InGa6N7 (R3)

This crystal was derived from InGa6P7 (R3; itself made from GaP by substitution) by replacing P by N.

The DFT code relaxed the cell in HSE06, with the DFT code's soft PAW datasets, plane waves to 420 eV, Gaussian smearing of 0.02 eV. That geometry also served for r2SCAN+SOC. A copy was also relaxed with r2SCAN.

Computing times, on virtual CPUs of a shared AMD EPYC server
Method | k-points | One run
HSE06 | 4×4×4 | 87 s on 2 CPUs
r2SCAN | 4×4×4 | 43 s on 1 CPU
r2SCAN+SOC | 4×4×4 | 82 s on 1 CPU
HISS | 3×3×3 | 90 s on 1 CPU
One run is the wall time to compute the 14-atom cell from scratch, at fixed geometry with those k-points, plus any analysis of its bands, orbitals and charges, which differs between methods. Semilocal runs correct the energies, forces and stresses of HISS for a coarse k-mesh, and a single run's time leaves them out.

The crystal is trigonal (R3). Its primitive cell in extended XYZ format, in Å:
14
Lattice="4.2685 2.4644 2.6369 -4.2685 2.4644 2.6369 0 -4.9289 2.6369" pbc="T T T"
N 2.945 -0.969 3.743
N -2.312 -2.066 3.743
N 0.634 -3.169 3.654
N -0.633 3.036 3.743
N 2.427 2.133 3.654
N -3.061 1.035 3.654
N 0 0 3.526
Ga -1.204 -3.502 3.047
Ga -2.431 2.794 3.047
Ga 0.624 1.75 2.979
Ga 3.635 0.708 3.047
Ga -1.827 -0.335 2.979
Ga 1.203 -1.415 2.979
In 0 0 5.65

In has 4 N at 2.12 to 2.13 Å; Ga has 4 N at 1.94 to 1.97 Å.

Property | HSE06 | r2SCAN | r2SCAN+SOC
Band gap (eV) | 2.51 | 1.70 | 1.71
Formation energy (eV/atom) | −0.440 | −0.548 | n/a
Volume per atom (Å³) | 11.89 | 11.90 | n/a
Harmonic-mean electron mass (m_e) | 0.174 | 0.149 | n/a
Harmonic-mean hole mass (m_e) | 0.38 | 0.34 | n/a

In HSE06 the gap is direct. The hybrid HISS in a DFT program disagrees on the band gap, giving 3.33 eV.

The measured band gap is 2.82 eV at 7 K (Li, 2005; on samples of about this composition whose sites are disordered), while HSE06 gives 2.51 eV.